Relaxed structures: PtCuAl6

Hydrostatic pressure was applied to PtCuAl6. The atoms and the lattice relaxed at each pressure.

PtCuAl6 (P4/mmm), at 3 GPa, relaxed in r2SCAN (VASP):
{"group": "P4/mmm", "cell": {"a": 3.92, "c": 7.581}, "sites": [["Al", "1b", 0, 0, 0.5], ["Al", "1d", 0.5, 0.5, 0.5], ["Al", "4i", 0, 0.5, 0.2288], ["Cu", "1c", 0.5, 0.5, 0], ["Pt", "1a", 0, 0, 0]]}

PtCuAl6 (P4/mmm), at 3 GPa, relaxed in PBEsol (VASP):
{"group": "P4/mmm", "cell": {"a": 3.928, "c": 7.592}, "sites": [["Al", "1b", 0, 0, 0.5], ["Al", "1d", 0.5, 0.5, 0.5], ["Al", "4i", 0, 0.5, 0.2271], ["Cu", "1c", 0.5, 0.5, 0], ["Pt", "1a", 0, 0, 0]]}

PtCuAl6 (P4/mmm), at 6 GPa, relaxed in r2SCAN (VASP):
{"group": "P4/mmm", "cell": {"a": 3.892, "c": 7.523}, "sites": [["Al", "1b", 0, 0, 0.5], ["Al", "1d", 0.5, 0.5, 0.5], ["Al", "4i", 0, 0.5, 0.2302], ["Cu", "1c", 0.5, 0.5, 0], ["Pt", "1a", 0, 0, 0]]}

PtCuAl6 (P4/mmm), at 6 GPa, relaxed in PBEsol (VASP):
{"group": "P4/mmm", "cell": {"a": 3.898, "c": 7.531}, "sites": [["Al", "1b", 0, 0, 0.5], ["Al", "1d", 0.5, 0.5, 0.5], ["Al", "4i", 0, 0.5, 0.2287], ["Cu", "1c", 0.5, 0.5, 0], ["Pt", "1a", 0, 0, 0]]}

PtCuAl6 (P4/mmm), at 12 GPa, relaxed in r2SCAN (VASP):
{"group": "P4/mmm", "cell": {"a": 3.843, "c": 7.426}, "sites": [["Al", "1b", 0, 0, 0.5], ["Al", "1d", 0.5, 0.5, 0.5], ["Al", "4i", 0, 0.5, 0.2326], ["Cu", "1c", 0.5, 0.5, 0], ["Pt", "1a", 0, 0, 0]]}

PtCuAl6 (P4/mmm), at 12 GPa, relaxed in PBEsol (VASP):
{"group": "P4/mmm", "cell": {"a": 3.847, "c": 7.427}, "sites": [["Al", "1b", 0, 0, 0.5], ["Al", "1d", 0.5, 0.5, 0.5], ["Al", "4i", 0, 0.5, 0.2313], ["Cu", "1c", 0.5, 0.5, 0], ["Pt", "1a", 0, 0, 0]]}
